Crystal record: In2ScGaO6 (P-6m2)

This crystal was derived from Y2ScAlO6 (P-6m2; itself made from YAlO3 by substitution) by replacing Y by In, then replacing Al by Ga.

How was it computed?
We optimised the atoms and lattice with plane-wave PBEsol in our DFT code, keeping the symmetry. We then ran the hybrid HSE06 (VASP) on the result. For comparison we relaxed it with the machine-learned potential MACE-MPA-0.

Computing times, on virtual CPUs of a shared Intel Xeon (Granite Rapids) server
Method | k-points | One run
PBEsol (our DFT code) | 9×9×2 | 43 s on 1 CPU
r2SCAN (our DFT code) | 9×9×2 | 27 s on 1 CPU
HSE06 (VASP) | 5×5×1 | not given
MACE-MPA-0 | n/a | under 1 s on 1 CPU
One run is the wall time to compute the 10-atom cell from scratch, at fixed geometry with those k-points, plus any analysis of its bands, orbitals and charges, which differs between methods.

Where are the atoms?
The crystal is hexagonal (P-6m2). Its primitive cell in fractional coordinates:
a, b, c = 3.386, 3.386, 12.234 Å; α, β, γ = 90°, 90°, 120°
O 0.3333 0.6667 0.6589
O 0 0 0.1726
O 0 0 0.8274
O 0.3333 0.6667 0.3411
O 0.6667 0.3333 0.5
O 0.6667 0.3333 0
Ga 0.3333 0.6667 0.5
Sc 0 0 0
In 0.6667 0.3333 0.7416
In 0.6667 0.3333 0.2584

What is known of its stability?
At 0 K, PBEsol finds no imaginary vibration at the zone centre.

What does the calculation predict?
Property | Method and value
Band gap (eV) | PBEsol gives 1.86, HSE06 gives 3.53
Formation energy (eV/atom) | PBEsol gives −2.172, MACE-MPA-0 gives −2.266
Volume per atom (Å³) | PBEsol gives 12.15, MACE-MPA-0 gives 12.63
Bulk modulus (GPa) | PBEsol gives 175, MACE-MPA-0 gives 152
Harmonic-mean electron mass (m_e) | PBEsol gives 0.239
Shear modulus (GPa) | PBEsol gives 67, MACE-MPA-0 gives 63

In PBEsol the gap is indirect; the valence edge is mainly O p; the conduction edge is mainly In s and O s.